Relaxed structures: BaRbFe4As4

In BaRbFe4As4, the spins of the Fe atoms were started parallel, alternating in sign from one plane of Fe to the next, or absent. Indices refer to the conventional cell of the ordered crystal (Cmmm). On the tetragonal axes of the simpler crystal in which Rb and Ba aren't told apart, (001) is of the type {110}. The atoms, the lattice and the sizes of the moments relaxed in each state.

BaRbFe4As4 (Cmmm), spins ferromagnetic, relaxed in PBE:
{"group": "Cmmm", "cell": {"a": 5.449, "b": 13.557, "c": 5.45}, "sites": [["As", "4i", 0, 0.3459, 0], ["As", "4j", 0, 0.1534, 0.5], ["Ba", "2c", 0, 0.5, 0.5], ["Fe", "8m", 0.25, 0.25, 0.2508], ["Rb", "2a", 0, 0, 0]]}

BaRbFe4As4 (Cmmm), spins alternating (001) planes, relaxed in PBE:
{"group": "Cmmm", "cell": {"a": 5.406, "b": 13.638, "c": 5.565}, "sites": [["As", "4i", 0, 0.151, 0], ["As", "4j", 0, 0.3476, 0.5], ["Ba", "2b", 0, 0.5, 0], ["Fe", "8m", 0.25, 0.25, 0.249], ["Rb", "2d", 0, 0, 0.5]]}

BaRbFe4As4 (Cmmm), no spin, relaxed in PBE:
{"group": "Cmmm", "cell": {"a": 5.49, "b": 13.374, "c": 5.488}, "sites": [["As", "4i", 0, 0.3449, 0], ["As", "4j", 0, 0.155, 0.5], ["Ba", "2c", 0, 0.5, 0.5], ["Fe", "8m", 0.25, 0.25, 0.25], ["Rb", "2a", 0, 0, 0]]}
